Relaxed structures: CuHf

In CuHf, every Hf atom was replaced by Ti or Nb. Each began in the structure of CuHf, and the atoms and the lattice relaxed within its symmetry.

CuNb (Pm-3m), unstable to distortion according to a learned potential, relaxed in LDA (GPAW):
{"group": "Pm-3m", "cell": {"a": 3.058}, "sites": [["Cu", "1a", 0, 0, 0], ["Nb", "1b", 0.5, 0.5, 0.5]]}

CuNb (Pm-3m), unstable to distortion according to a learned potential, relaxed in r2SCAN (VASP):
{"group": "Pm-3m", "cell": {"a": 3.119}, "sites": [["Cu", "1a", 0, 0, 0], ["Nb", "1b", 0.5, 0.5, 0.5]]}

CuNb (Pm-3m), held on the lattice of CuHf, relaxed in PBEsol (VASP):
{"group": "Pm-3m", "cell": {"a": 3.191}, "sites": [["Cu", "1a", 0, 0, 0], ["Nb", "1b", 0.5, 0.5, 0.5]]}
